Crystal record: PbSi5C4Ge2 (P3m1)

This crystal was derived from SnSi5C4Ge2 (P3m1; itself made from SiC by substitution) by replacing Sn by Pb.

How was it computed?
Structure relaxed by PBEsol in a DFT program. Relaxed separately: the machine-learned potential SevenNet-0.

Computing times, on virtual CPUs of a shared Intel Xeon (Granite Rapids) server
Method | k-points | One run
PBEsol | 11×11×2 | 1.9 min on 1 CPU
r2SCAN | 11×11×2 | 9.1 min on 1 CPU
SevenNet-0 | n/a | under 1 s on 1 CPU
One run is the wall time to compute the 12-atom cell from scratch, at fixed geometry with those k-points, plus any analysis of its bands, orbitals and charges, which differs between methods.

The density of states is a broadened average over interpolated bands, and can be 20% or more from the value at the Fermi level itself. The formation energy's elemental references include diamond-cubic C.

Where are the atoms?
Trigonal, P3m1 (No. 156), with a = 3.253 Å, c = 19.644 Å
C 1b (1/3, 2/3, 0.9063), 1b (1/3, 2/3, 0.3423), 1c (2/3, 1/3, 0.7808), 1c (2/3, 1/3, 0.0334)
Si 1c (2/3, 1/3, 0.8733), 1a (0, 0, 0.3159), 1c (2/3, 1/3, 0.1281), 1b (1/3, 2/3, 0.4405), 1b (1/3, 2/3, 0.0011)
Ge 1a (0, 0, 0.1941), 1a (0, 0, 0.5192)
Pb 1a (0, 0, 0.7113)

What is known of its stability?
At 0 K, SevenNet-0 finds it unstable against strain. In PBEsol it is unstable against its elements.

What does the calculation predict?
Property | Method and value
Formation energy (eV/atom) | PBEsol gives 0.419, SevenNet-0 gives 0.366
Volume per atom (Å³) | PBEsol gives 15.01, SevenNet-0 gives 15.16
Density of states within 0.4 eV of E_F (states/eV per atom) | PBEsol gives 0.24

It has no band gap in PBEsol, and the states at the Fermi level are mainly C p, Si p and Ge p. The tight-binding model GFN1-xTB disagrees on the volume per atom, giving 16.32 Å³.